Relaxed structures: ZnSnO3

In ZnSnO3, one Sn atom in 8 was replaced by Co, Ni or Mo. All runs used one cell of 40 atoms, in which the atoms and the lattice relaxed.

Co substituting for Sn in ZnSnO3 (R3c), 1 in 8, spin-polarized, relaxed in r2SCAN (VASP):
{"group": "R3", "cell": {"a": 10.512, "c": 13.973}, "sites": [["Co", "3a", 0, 0, 0.7731], ["O", "9b", 0.0168, 0.1793, 0.2148], ["O", "9b", 0.0168, 0.6785, 0.214], ["O", "9b", 0.017, 0.8492, 0.713], ["O", "9b", 0.0183, 0.3386, 0.7145], ["O", "9b", 0.1528, 0.0088, 0.878], ["O", "9b", 0.1551, 0.1503, 0.381], ["O", "9b", 0.1613, 0.4813, 0.2142], ["O", "9b", 0.1616, 0.6804, 0.7135], ["Sn", "3a", 0, 0, 0.283], ["Sn", "9b", 0.0023, 0.5018, 0.783], ["Sn", "9b", 0.1667, 0.3351, 0.6154], ["Zn", "3a", 0, 0, 0.5012], ["Zn", "3a", 0, 0, 0.9857], ["Zn", "9b", 0.0064, 0.5009, 0.5013], ["Zn", "9b", 0.1675, 0.3354, 0.3345]]}

Co substituting for Sn in ZnSnO3 (R3c), 1 in 8, spin-polarized, relaxed in PBEsol (VASP) (doubtful):
{"group": "R3", "cell": {"a": 10.5, "c": 13.886}, "sites": [["Co", "3a", 0, 0, 0.7861], ["O", "9b", 0.013, 0.1782, 0.212], ["O", "9b", 0.0177, 0.3402, 0.711], ["O", "9b", 0.0187, 0.6814, 0.216], ["O", "9b", 0.0189, 0.8529, 0.7181], ["O", "9b", 0.1485, 0.0091, 0.8747], ["O", "9b", 0.1536, 0.1517, 0.3811], ["O", "9b", 0.1617, 0.6815, 0.7125], ["O", "9b", 0.1626, 0.4819, 0.2136], ["Sn", "3a", 0, 0, 0.2809], ["Sn", "9b", 0.0009, 0.4997, 0.2811], ["Sn", "9b", 0.0017, 0.5011, 0.7823], ["Zn", "3a", 0, 0, 0.4992], ["Zn", "3a", 0, 0, 0.9922], ["Zn", "9b", 0.0081, 0.5042, 0.4981], ["Zn", "9b", 0.1688, 0.8274, 0.3381]]}

Ni substituting for Sn in ZnSnO3 (R3c), 1 in 8, relaxed in r2SCAN (VASP):
{"group": "R3", "cell": {"a": 10.487, "c": 13.928}, "sites": [["Ni", "3a", 0, 0, 0.7885], ["O", "9b", 0.0118, 0.1762, 0.2103], ["O", "9b", 0.0172, 0.3417, 0.7091], ["O", "9b", 0.0198, 0.8511, 0.7192], ["O", "9b", 0.021, 0.6815, 0.2159], ["O", "9b", 0.1493, 0.0098, 0.8755], ["O", "9b", 0.1548, 0.1509, 0.3801], ["O", "9b", 0.1596, 0.6799, 0.7117], ["O", "9b", 0.1604, 0.4821, 0.2123], ["Sn", "3a", 0, 0, 0.2811], ["Sn", "9b", 0.0016, 0.5003, 0.783], ["Sn", "9b", 0.0019, 0.5005, 0.2823], ["Zn", "3a", 0, 0, 0.4995], ["Zn", "3a", 0, 0, 0.9931], ["Zn", "9b", 0.0089, 0.5063, 0.499], ["Zn", "9b", 0.1682, 0.8277, 0.3389]]}

Ni substituting for Sn in ZnSnO3 (R3c), 1 in 8, relaxed in PBEsol (VASP):
{"group": "R3", "cell": {"a": 10.498, "c": 13.907}, "sites": [["Ni", "3a", 0, 0, 0.7886], ["O", "9b", 0.012, 0.1776, 0.2109], ["O", "9b", 0.0168, 0.3404, 0.7096], ["O", "9b", 0.0197, 0.8505, 0.72], ["O", "9b", 0.0203, 0.6827, 0.2166], ["O", "9b", 0.1479, 0.0081, 0.876], ["O", "9b", 0.1535, 0.1514, 0.3806], ["O", "9b", 0.1612, 0.6815, 0.7125], ["O", "9b", 0.1625, 0.4823, 0.213], ["Sn", "3a", 0, 0, 0.2802], ["Sn", "9b", 0.0014, 0.5005, 0.7821], ["Sn", "9b", 0.002, 0.5007, 0.2814], ["Zn", "3a", 0, 0, 0.498], ["Zn", "3a", 0, 0, 0.9928], ["Zn", "9b", 0.0082, 0.5055, 0.4981], ["Zn", "9b", 0.1684, 0.8269, 0.3376]]}

Mo substituting for Sn in ZnSnO3 (R3c), 1 in 8, spin-polarized, relaxed in r2SCAN (VASP):
{"group": "R3", "cell": {"a": 10.545, "c": 14.047}, "sites": [["Mo", "3a", 0, 0, 0.7844], ["O", "9b", 0.0161, 0.6772, 0.2119], ["O", "9b", 0.0162, 0.8446, 0.7102], ["O", "9b", 0.0183, 0.1789, 0.2136], ["O", "9b", 0.0192, 0.3396, 0.7139], ["O", "9b", 0.1546, 0.0075, 0.8791], ["O", "9b", 0.1551, 0.1495, 0.3797], ["O", "9b", 0.1603, 0.4815, 0.2124], ["O", "9b", 0.1604, 0.6787, 0.7129], ["Sn", "3a", 0, 0, 0.2832], ["Sn", "9b", 0.0002, 0.5005, 0.7829], ["Sn", "9b", 0.0007, 0.5006, 0.2828], ["Zn", "3a", 0, 0, 0.001], ["Zn", "3a", 0, 0, 0.5014], ["Zn", "9b", 0.001, 0.4991, 0.5008], ["Zn", "9b", 0.1665, 0.3343, 0.3346]]}

Mo substituting for Sn in ZnSnO3 (R3c), 1 in 8, spin-polarized, relaxed in PBEsol (VASP):
{"group": "R3", "cell": {"a": 10.558, "c": 14.029}, "sites": [["Mo", "3a", 0, 0, 0.7839], ["O", "9b", 0.0147, 0.6779, 0.2122], ["O", "9b", 0.0152, 0.8466, 0.7102], ["O", "9b", 0.0185, 0.1804, 0.2146], ["O", "9b", 0.0198, 0.3387, 0.7148], ["O", "9b", 0.1525, 0.0067, 0.8783], ["O", "9b", 0.1539, 0.1506, 0.3805], ["O", "9b", 0.1617, 0.4813, 0.2132], ["O", "9b", 0.162, 0.6802, 0.7133], ["Sn", "3a", 0, 0, 0.283], ["Sn", "9b", 0.0002, 0.501, 0.7822], ["Sn", "9b", 0.0006, 0.5008, 0.2818], ["Zn", "3a", 0, 0, 0.0004], ["Zn", "3a", 0, 0, 0.5014], ["Zn", "9b", 0.0009, 0.4978, 0.5003], ["Zn", "9b", 0.1662, 0.3349, 0.3337]]}
